Tetragonal Sb2Sr2CaZn2O8 from first principles

Sb2Sr2CaZn2O8 was derived from Bi2Sr2CaCu2O8 (I4/mmm) by replacing Bi by Sb, then replacing Cu by Zn.

Structure relaxed by PBE+D3(BJ) in our DFT code. Also run on that structure: LDA+U (VASP; U = 4.3 eV on Fe d, U = 5.2 eV on Cu d, U = 7.5 eV on Zn d). Relaxed separately: r2SCAN+rVV10 (our DFT code).

Computing times, on virtual CPUs of a shared Intel Xeon (Granite Rapids) server
Method | k-points | One run
PBE+D3(BJ) (our DFT code) | 8×8×8 | 74 s on 1 CPU
LDA+U (VASP) | 8×8×8 | not given
r2SCAN+rVV10 (our DFT code) | 8×8×8 | 2.7 min on 2 CPUs
HSE06 (our DFT code) | 4×4×4 | 3.4 min on 4 CPUs
One run is the wall time to compute the 15-atom cell from scratch, at fixed geometry with those k-points, plus any analysis of its bands, orbitals and charges, which differs between methods.

A machine-learned potential finds that this structure, once disturbed, distorts and gains at least 107 meV per atom. The density of states is a broadened average over interpolated bands, and can be 20% or more from the value at the Fermi level itself.

The crystal is tetragonal (I4/mmm). Its primitive cell in extended XYZ format, in Å:
15
Lattice="0 -3.8052 0 -3.8052 0 0 1.9026 -1.9026 -14.8246" pbc="T T T"
O -1.903 -1.903 -8.889
O 0 -1.903 -1.559
O -1.903 -3.805 -13.266
O 0 -3.805 -5.935
O -1.903 -1.903 -4.03
O 0 -3.805 -10.794
O -1.903 -3.805 -1.559
O 0 -1.903 -13.266
Ca 0 0 0
Zn 0 -3.805 -13.15
Zn -1.903 -1.903 -1.675
Sr 0 -3.805 -3.362
Sr -1.903 -1.903 -11.462
Sb -1.903 -1.903 -5.999
Sb 0 -3.805 -8.826

Property | PBE+D3(BJ) | LDA+U | r2SCAN+rVV10
Formation energy (eV/atom) | −1.803 | n/a | −1.957
Volume per atom (Å³) | 14.31 | n/a | 14.23
Density of states within 0.4 eV of E_F (states/eV per atom) | 0.13 | 0.17 | 0.12

It has no band gap in PBE+D3(BJ), and the states at the Fermi level are mainly O p and Sb p.